Au8Zn2Sn (C2/m)

Au8Zn2Sn was derived from Au8Zn2In (C2/m) by replacing In by Sn.

Method
Structure relaxed by r2SCAN in our DFT code. Relaxed separately: PBEsol (our DFT code) and the machine-learned potential MACE-MPA-0.

Computing times, on virtual CPUs of a shared AMD EPYC server
Method | k-points | One run
r2SCAN (our DFT code) | 7×5×7 | 2.5 min on 1 CPU
r2SCAN (GPAW) | 7×5×7 | not given
PBEsol (our DFT code) | 7×5×7 | 98 s on 1 CPU
r2SCAN+SOC (our DFT code) | 7×5×7 | 2.3 min on 4 CPUs
HSE06 (our DFT code) | 7×5×7 | 88 s on 12 CPUs
MACE-MPA-0 | n/a | under 1 s on 1 CPU
One run is the wall time to compute the 11-atom cell from scratch, at fixed geometry with those k-points, plus any analysis of its bands, orbitals and charges, which differs between methods.

The density of states is a broadened average over interpolated bands, and can be 20% or more from the value at the Fermi level itself.

Structure
The crystal is monoclinic (C2/m). Its primitive cell in fractional coordinates:
a, b, c = 4.037, 6.713, 7.683 Å; α, β, γ = 105.2°, 105.23°, 90°
Zn 0.2878 0.3309 0.5756
Zn 0.7122 0.6691 0.4244
Sn 0 0 0
Au 0.1053 0.4736 0.2106
Au 0.8947 0.5264 0.7894
Au 0.1761 0.9315 0.3522
Au 0.8239 0.0685 0.6478
Au 0.3341 0.7547 0.6681
Au 0.6659 0.2453 0.3319
Au 0.4646 0.278 0.9291
Au 0.5354 0.722 0.0709

Properties
Property | r2SCAN | PBEsol | MACE-MPA-0
Formation energy (eV/atom) | −0.099 | −0.123 | −0.112
Volume per atom (Å³) | 17.58 | 17.02 | 18.09
Bulk modulus (GPa) | n/a | n/a | 102
Density of states within 0.4 eV of E_F (states/eV per atom) | 0.26 | 0.28 | n/a

It has no band gap in r2SCAN. It has none in HSE06 either.

Stability
At 0 K, MACE-MPA-0 finds no imaginary vibration in a supercell of 44 atoms.